Relaxed structures: Ti5Ta

In Ti5Ta, every Ta atom was replaced by V, Zr or Nb. Each began in the structure of Ti5Ta, and the atoms and the lattice relaxed within its symmetry.

Ti5V (P-62m), unstable to distortion according to a learned potential, relaxed in r2SCAN:
{"group": "P-62m", "cell": {"a": 5.011, "c": 4.588}, "sites": [["Ti", "2c", "1/3", "2/3", 0], ["Ti", "3g", 0, 0.3187, 0.5], ["V", "1a", 0, 0, 0]]}

Ti5V (P-62m), unstable to distortion according to a learned potential, relaxed in r2SCAN+rVV10:
{"group": "P-62m", "cell": {"a": 4.998, "c": 4.575}, "sites": [["Ti", "2c", "1/3", "2/3", 0], ["Ti", "3g", 0, 0.3186, 0.5], ["V", "1a", 0, 0, 0]]}

Ti5Zr (P-62m), relaxed in r2SCAN+rVV10:
{"group": "P-62m", "cell": {"a": 5.179, "c": 4.699}, "sites": [["Ti", "2c", "1/3", "2/3", 0], ["Ti", "3g", 0, 0.3523, 0.5], ["Zr", "1a", 0, 0, 0]]}

Ti5Nb (P-62m), unstable to distortion according to a learned potential, relaxed in PBEsol:
{"group": "P-62m", "cell": {"a": 5.009, "c": 4.675}, "sites": [["Nb", "1a", 0, 0, 0], ["Ti", "2c", "1/3", "2/3", 0], ["Ti", "3g", 0, 0.3336, 0.5]]}

Ti5Nb (P-62m), unstable to distortion according to a learned potential, relaxed in r2SCAN+rVV10:
{"group": "P-62m", "cell": {"a": 5.061, "c": 4.698}, "sites": [["Nb", "1a", 0, 0, 0], ["Ti", "2c", "1/3", "2/3", 0], ["Ti", "3g", 0, 0.3342, 0.5]]}

Ti5Zr (P-62m), held on the lattice of Ti5Ta, relaxed in r2SCAN:
{"group": "P-62m", "cell": {"a": 5.077, "c": 4.699}, "sites": [["Ti", "2c", "1/3", "2/3", 0], ["Ti", "3g", 0, 0.3512, 0.5], ["Zr", "1a", 0, 0, 0]]}

Ti5Zr (P-62m), held on the lattice of Ti5Ta, relaxed in PBEsol:
{"group": "P-62m", "cell": {"a": 5.016, "c": 4.664}, "sites": [["Ti", "2c", "1/3", "2/3", 0], ["Ti", "3g", 0, 0.3502, 0.5], ["Zr", "1a", 0, 0, 0]]}

Ti5Zr (P-62m), held on the lattice of Ti5Ta, relaxed in r2SCAN+rVV10:
{"group": "P-62m", "cell": {"a": 5.063, "c": 4.686}, "sites": [["Ti", "2c", "1/3", "2/3", 0], ["Ti", "3g", 0, 0.3507, 0.5], ["Zr", "1a", 0, 0, 0]]}
